Relaxed structures: WSSe

Biaxial strain was applied to a sheet of WSSe in its plane. Positive strain is tensile. Only the atoms relaxed in the strained cells.

A sheet of WSSe, -1% biaxial strain in its plane, relaxed in PBE (GPAW):
3
Lattice="3.2183 0 0 -1.6091 2.7871 0 0 0 16.2577" pbc="T T F"
Se 1.609 0.929 6.492
W 0 1.858 8.218
S 1.609 0.929 9.768

A sheet of WSSe, +1% biaxial strain in its plane, relaxed in PBE (GPAW):
3
Lattice="3.2833 0 0 -1.6417 2.8434 0 0 0 16.2577" pbc="T T F"
Se 1.642 0.948 6.516
W 0 1.896 8.218
S 1.642 0.948 9.745

A sheet of WSSe, +2% biaxial strain in its plane, relaxed in PBE (GPAW):
3
Lattice="3.3158 0 0 -1.6579 2.8716 0 0 0 16.2577" pbc="T T F"
Se 1.658 0.957 6.527
W 0 1.914 8.218
S 1.658 0.957 9.733
